Hexagonal CsY2TlSe4 from first principles

The starting structure is a calculated one from the Open Quantum Materials Database.

The geometry is from HSE06 (VASP, 450 eV cutoff) under symmetry constraints. Values from r2SCAN (VASP) and the machine-learned potential PET-MAD-S 1.6 follow a separate relaxation.

Computing times, on virtual CPUs of a shared AMD EPYC server
Method | k-points | One run
HSE06 (VASP) | 4×4×1 | not given
r2SCAN (VASP) | 7×7×2 | not given
MS2 (GPAW) | 7×7×2 | 4.8 min on 4 CPUs
rMS-RPBEl (VASP) | 7×7×2 | not given
B3LYP (VASP) | 4×4×1 | not given
PET-MAD-S 1.6 | n/a | under 1 s on 1 CPU
One run is the wall time to compute the 8-atom cell from scratch, at fixed geometry with those k-points, plus any analysis of its bands, orbitals and charges, which differs between methods. Semilocal runs correct the energies, forces and stresses of HSE06 (VASP) and B3LYP (VASP) for a coarse k-mesh, and a single run's time leaves them out.

Spin-orbit coupling is left out of the properties listed below, though the crystal holds Tl. The HSE06 k-mesh is coarse, which can put its gap about 0.05 eV off.

Property | Method and value
Band gap (eV) | HSE06 gives 2.34, r2SCAN gives 1.96
Formation energy (eV/atom) | HSE06 gives −1.772, r2SCAN gives −1.830, PET-MAD-S 1.6 gives −1.839
Volume per atom (Å³) | HSE06 gives 30.75, r2SCAN gives 30.82, PET-MAD-S 1.6 gives 30.89
Bulk modulus (GPa) | HSE06 gives 39, r2SCAN gives 41, PET-MAD-S 1.6 gives 38
Harmonic-mean electron mass (m_e) | r2SCAN gives 0.692
Harmonic-mean hole mass (m_e) | r2SCAN gives 0.72

In HSE06 the gap is indirect; the conduction edge is mainly Y d. LDA in the program GPAW disagrees on the band gap, giving 1.16 eV. The hybrid B3LYP in the program VASP disagrees on the band gap, giving 2.96 eV. mBJ in the program VASP has no result, as it failed a test of convergence.

At 0 K, PBEsol in the program VASP finds no imaginary vibration at the zone centre.

The crystal is hexagonal (P-6m2). Its primitive cell in POSCAR format:
CsY2TlSe4
1.0
4.2015 0 0
-2.1007 3.6386 0
0 0 16.0927
Se Y Cs Tl
4 2 1 1
Direct
0 0 0.3568
0 0 0.6432
0.3333 0.6667 0.163
0.3333 0.6667 0.837
0.6667 0.3333 0.26
0.6667 0.3333 0.74
0 0 0
0.3333 0.6667 0.5

Cs has 6 Se at 3.57 Å; Y has 6 Se at 2.88 Å; Tl has 6 Se at 3.35 Å.